ZrTi5O2 (Imm2)

This crystal was derived from Zr3O (R-3c) by replacing 83.3% of the Zr by Ti in an ordered pattern.

r2SCAN: meta-GGA DFT, gave the structure
HSE06: hybrid DFT, relaxed for itself
PBEsol: plane-wave DFT, relaxed for itself
SevenNet-l3i5: machine-learned potential, relaxed for itself

Computing times, on virtual CPUs of a shared AMD EPYC server
Method | k-points | One run
r2SCAN | 8×8×8 | 90 s on 1 CPU
PBEsol | 8×8×8 | 84 s on 1 CPU
r2SCAN+D3(BJ)-ATM | 8×8×8 | 58 s on 1 CPU
HSE06 | 7×7×7 | 63 s on 6 CPUs
SevenNet-l3i5 | n/a | under 1 s on 1 CPU
PBEsol+DMFT (w2dynamics) | 8×8×8 | not given
One run is the wall time to compute the 8-atom cell from scratch, at fixed geometry with those k-points, plus any analysis of its bands, orbitals and charges, which differs between methods. DMFT's k-points and times are for primitive cells, which can have fewer atoms, and one run covers its bands and all the iterations of its loop.

A machine-learned potential finds that this structure, once disturbed, distorts and gains at least 12 meV per atom. HSE06 tends to make a metal's bands too wide and its moments too large, so a GGA is often nearer to measurement. The density of states is a broadened average over interpolated bands, and can be 20% or more from the value at the Fermi level itself.

The crystal is orthorhombic, Imm2 (No. 44), with a = 5.968 Å, b = 8.003 Å, c = 4.781 Å. Its sites are O 4d (0, 0.254, 0.994); Ti 8e (0.249, 0.336, 0.249), 2b (1/2, 0, 0.283); Zr 2a (0, 0, 0.235).

At 0 K, r2SCAN finds no imaginary vibration at the zone centre.

Property | r2SCAN | HSE06 | PBEsol | SevenNet-l3i5
Formation energy (eV/atom) | −1.532 | −1.473 | −1.494 | −1.353
Volume per atom (Å³) | 14.27 | 14.11 | 13.92 | 14.61
Bulk modulus (GPa) | n/a | n/a | 159 | 112
Density of states within 0.4 eV of E_F (states/eV per atom) | 0.56 | 0.34 | 0.60 | n/a
Shear modulus (GPa) | n/a | n/a | 88 | 46
Debye temperature from elasticity (K) | n/a | n/a | 557 | 408

It has no band gap in r2SCAN, and the states at the Fermi level are mainly Ti d. It has none in HSE06 either. Dynamical mean-field theory (PBEsol+DMFT in w2dynamics; U = 4.6 eV and J = 0.57 eV on Ti d; a static U of 8 eV on O p) describes the paramagnet at 600 K. Such results depend on U and J, and some true Mott insulators stay metals. The paramagnet is a Fermi liquid. It has a mass enhancement of 1.2 and no large unscreened d moment.